Relaxed structures: BaRhGe3

In BaRhGe3, a fraction x of the Ge atoms was replaced by Si. Every composition used one cell of 10 atoms with 6 of these sites, and the atoms and the lattice relaxed.

BaRhGe3 (Fmm2), relaxed in r2SCAN (our DFT code):
{"group": "Fmm2", "cell": {"a": 6.421, "b": 6.431, "c": 10.283}, "sites": [["Ba", "4a", 0, 0, 0], ["Ge", "4a", 0, 0, 0.4067], ["Ge", "8b", 0.25, 0.25, 0.2522], ["Rh", "4a", 0, 0, 0.6506]]}

BaRhGe3 (Fmm2), relaxed in PBEsol (our DFT code):
{"group": "Fmm2", "cell": {"a": 6.356, "b": 6.367, "c": 10.201}, "sites": [["Ba", "4a", 0, 0, 0.9994], ["Ge", "4a", 0, 0, 0.4079], ["Ge", "8b", 0.25, 0.25, 0.2521], ["Rh", "4a", 0, 0, 0.65]]}

BaRhGe3 (Fmm2), relaxed in BEEF-vdW (VASP):
{"group": "Fmm2", "cell": {"a": 6.499, "b": 6.506, "c": 10.425}, "sites": [["Ba", "4a", 0, 0, 0.0002], ["Ge", "4a", 0, 0, 0.4065], ["Ge", "8b", 0.25, 0.25, 0.2526], ["Rh", "4a", 0, 0, 0.6496]]}

BaRhGe3 (Fmm2), relaxed in HSE06 (our DFT code):
{"group": "Fmm2", "cell": {"a": 6.38, "b": 6.393, "c": 10.29}, "sites": [["Ba", "4a", 0, 0, 0.9994], ["Ge", "4a", 0, 0, 0.408], ["Ge", "8b", 0.25, 0.25, 0.2517], ["Rh", "4a", 0, 0, 0.6506]]}

BaRhSiGe2 (Fmm2), relaxed in r2SCAN (our DFT code):
{"group": "Fmm2", "cell": {"a": 6.379, "b": 6.402, "c": 10.087}, "sites": [["Ba", "4a", 0, 0, 0.0013], ["Ge", "8b", 0.25, 0.25, 0.2545], ["Rh", "4a", 0, 0, 0.6449], ["Si", "4a", 0, 0, 0.4062]]}

BaRhSiGe2 (Fmm2), relaxed in PBEsol (our DFT code):
{"group": "Fmm2", "cell": {"a": 6.308, "b": 6.332, "c": 10.018}, "sites": [["Ba", "4a", 0, 0, 0.0006], ["Ge", "8b", 0.25, 0.25, 0.2546], ["Rh", "4a", 0, 0, 0.6446], ["Si", "4a", 0, 0, 0.4071]]}

BaRhSiGe2 (Fmm2), relaxed in BEEF-vdW (VASP):
{"group": "Fmm2", "cell": {"a": 6.435, "b": 6.448, "c": 10.211}, "sites": [["Ba", "4a", 0, 0, 0.0018], ["Ge", "8b", 0.25, 0.25, 0.2557], ["Rh", "4a", 0, 0, 0.6432], ["Si", "4a", 0, 0, 0.4052]]}

BaRhSiGe2 (Fmm2), relaxed in HSE06 (our DFT code):
{"group": "Fmm2", "cell": {"a": 6.331, "b": 6.358, "c": 10.094}, "sites": [["Ba", "4a", 0, 0, 0.0003], ["Ge", "8b", 0.25, 0.25, 0.2541], ["Rh", "4a", 0, 0, 0.645], ["Si", "4a", 0, 0, 0.4079]]}

Ba2Rh2Si3Ge3 (C2), relaxed in PBEsol (our DFT code):
{"group": "C2", "cell": {"a": 6.204, "b": 10.233, "c": 6.215, "beta": 90.83}, "sites": [["Ba", "4c", 0.2498, 0.7492, 0.748], ["Ge", "2b", 0, 0.0037, 0.5], ["Ge", "4c", 0.2474, 0.6546, 0.2445], ["Rh", "4c", 0.2439, 0.4034, 0.7561], ["Si", "2a", 0, 0.0018, 0], ["Si", "2a", 0, 0.5017, 0], ["Si", "2b", 0, 0.5015, 0.5]]}

Ba2Rh2Si3Ge3 (C2), relaxed in BEEF-vdW (VASP):
{"group": "C2", "cell": {"a": 6.316, "b": 10.427, "c": 6.324, "beta": 90.95}, "sites": [["Ba", "4c", 0.2498, 0.2504, 0.2523], ["Ge", "2b", 0, 0.0039, 0.5], ["Ge", "4c", 0.2464, 0.651, 0.2434], ["Rh", "4c", 0.2427, 0.4044, 0.7574], ["Si", "2a", 0, 0.0024, 0], ["Si", "2a", 0, 0.5027, 0], ["Si", "2b", 0, 0.5024, 0.5]]}

Ba2Rh2Si3Ge3 (C2), relaxed in HSE06 (our DFT code):
{"group": "C2", "cell": {"a": 6.215, "b": 10.352, "c": 6.227, "beta": 91.09}, "sites": [["Ba", "4c", 0.2495, 0.7491, 0.7482], ["Ge", "2b", 0, 0.0035, 0.5], ["Ge", "4c", 0.2478, 0.6536, 0.2446], ["Rh", "4c", 0.2434, 0.4048, 0.7564], ["Si", "2a", 0, 0.0019, 0], ["Si", "2a", 0, 0.5015, 0], ["Si", "2b", 0, 0.5013, 0.5]]}

Ba2Rh2Si5Ge (Amm2), relaxed in PBEsol (our DFT code):
{"group": "Amm2", "cell": {"a": 6.139, "b": 6.128, "c": 10.159}, "sites": [["Ba", "2a", 0, 0, 0.9952], ["Ba", "2b", 0.5, 0, 0.5038], ["Ge", "2b", 0.5, 0, 0.8999], ["Rh", "2a", 0, 0, 0.6503], ["Rh", "2b", 0.5, 0, 0.154], ["Si", "2a", 0, 0, 0.4052], ["Si", "8f", 0.2383, 0.2381, 0.2536]]}

Ba2Rh2Si5Ge (Amm2), relaxed in BEEF-vdW (VASP):
{"group": "Amm2", "cell": {"a": 6.226, "b": 6.22, "c": 10.337}, "sites": [["Ba", "2a", 0, 0, 0.9949], ["Ba", "2b", 0.5, 0, 0.5064], ["Ge", "2b", 0.5, 0, 0.8942], ["Rh", "2a", 0, 0, 0.651], ["Rh", "2b", 0.5, 0, 0.1555], ["Si", "2a", 0, 0, 0.4023], ["Si", "8f", 0.2339, 0.2336, 0.2547]]}

Ba2Rh2Si5Ge (Amm2), relaxed in HSE06 (our DFT code):
{"group": "Amm2", "cell": {"a": 6.139, "b": 6.138, "c": 10.287}, "sites": [["Ba", "2a", 0, 0, 0.9944], ["Ba", "2b", 0.5, 0, 0.504], ["Ge", "2b", 0.5, 0, 0.898], ["Rh", "2a", 0, 0, 0.6519], ["Rh", "2b", 0.5, 0, 0.1559], ["Si", "2a", 0, 0, 0.4043], ["Si", "8f", 0.236, 0.2358, 0.2536]]}

BaRhSi3 (Fmm2), relaxed in r2SCAN (our DFT code):
{"group": "Fmm2", "cell": {"a": 6.152, "b": 6.168, "c": 10.218}, "sites": [["Ba", "4a", 0, 0, 0.0012], ["Rh", "4a", 0, 0, 0.6517], ["Si", "4a", 0, 0, 0.3976], ["Si", "8b", 0.25, 0.25, 0.2555]]}

BaRhSi3 (Fmm2), relaxed in PBEsol (our DFT code):
{"group": "Fmm2", "cell": {"a": 6.105, "b": 6.123, "c": 10.061}, "sites": [["Ba", "4a", 0, 0, 0.0002], ["Rh", "4a", 0, 0, 0.6498], ["Si", "4a", 0, 0, 0.4014], ["Si", "8b", 0.25, 0.25, 0.2551]]}

BaRhSi3 (Fmm2), relaxed in BEEF-vdW (VASP):
{"group": "Fmm2", "cell": {"a": 6.178, "b": 6.195, "c": 10.243}, "sites": [["Ba", "4a", 0, 0, 0.0017], ["Rh", "4a", 0, 0, 0.6505], ["Si", "4a", 0, 0, 0.3958], ["Si", "8b", 0.25, 0.25, 0.2567]]}

BaRhSi3 (Fmm2), relaxed in HSE06 (our DFT code):
{"group": "Fmm2", "cell": {"a": 6.109, "b": 6.121, "c": 10.196}, "sites": [["Ba", "4a", 0, 0, 0.9999], ["Rh", "4a", 0, 0, 0.6516], ["Si", "4a", 0, 0, 0.3997], ["Si", "8b", 0.25, 0.25, 0.2551]]}
